Relaxed structures: WMoS3Se

Biaxial strain was applied to WMoS3Se in the (0001) plane. Positive strain is tensile. The atoms and the rest of the lattice relaxed, so that the only stress is the imposed one.

WMoS3Se (P3m1), -1.6% biaxial strain in the (0001) plane, relaxed in PBE+D3(BJ) (VASP):
{"group": "P3m1", "cell": {"a": 3.132, "c": 12.32}, "sites": [["Mo", "1b", "1/3", "2/3", 0.7477], ["S", "1b", "1/3", "2/3", 0.3849], ["S", "1c", "2/3", "1/3", 0.6201], ["S", "1c", "2/3", "1/3", 0.8751], ["Se", "1b", "1/3", "2/3", 0.1149], ["W", "1c", "2/3", "1/3", 0.2573]]}

WMoS3Se (P3m1), -0.8% biaxial strain in the (0001) plane, relaxed in PBE+D3(BJ) (VASP):
{"group": "P3m1", "cell": {"a": 3.157, "c": 12.286}, "sites": [["Mo", "1b", "1/3", "2/3", 0.7477], ["S", "1b", "1/3", "2/3", 0.3845], ["S", "1c", "2/3", "1/3", 0.6204], ["S", "1c", "2/3", "1/3", 0.8748], ["Se", "1b", "1/3", "2/3", 0.1153], ["W", "1c", "2/3", "1/3", 0.2573]]}

WMoS3Se (P3m1), +0.8% biaxial strain in the (0001) plane, relaxed in PBE+D3(BJ) (VASP):
{"group": "P3m1", "cell": {"a": 3.208, "c": 12.218}, "sites": [["Mo", "1b", "1/3", "2/3", 0.7477], ["S", "1b", "1/3", "2/3", 0.3836], ["S", "1c", "2/3", "1/3", 0.6211], ["S", "1c", "2/3", "1/3", 0.8741], ["Se", "1b", "1/3", "2/3", 0.1162], ["W", "1c", "2/3", "1/3", 0.2573]]}

WMoS3Se (P3m1), +1.6% biaxial strain in the (0001) plane, relaxed in PBE+D3(BJ) (VASP):
{"group": "P3m1", "cell": {"a": 3.233, "c": 12.186}, "sites": [["Mo", "1b", "1/3", "2/3", 0.7477], ["S", "1b", "1/3", "2/3", 0.3832], ["S", "1c", "2/3", "1/3", 0.6214], ["S", "1c", "2/3", "1/3", 0.8738], ["Se", "1b", "1/3", "2/3", 0.1166], ["W", "1c", "2/3", "1/3", 0.2573]]}

WMoS3Se (P3m1), +1.6% biaxial strain in the (0001) plane, other dimensions held, relaxed in PBE+D3(BJ) (VASP):
{"group": "P3m1", "cell": {"a": 3.233, "c": 12.254}, "sites": [["Mo", "1b", "1/3", "2/3", 0.7477], ["S", "1b", "1/3", "2/3", 0.3825], ["S", "1c", "2/3", "1/3", 0.6221], ["S", "1c", "2/3", "1/3", 0.8732], ["Se", "1b", "1/3", "2/3", 0.1172], ["W", "1c", "2/3", "1/3", 0.2573]]}
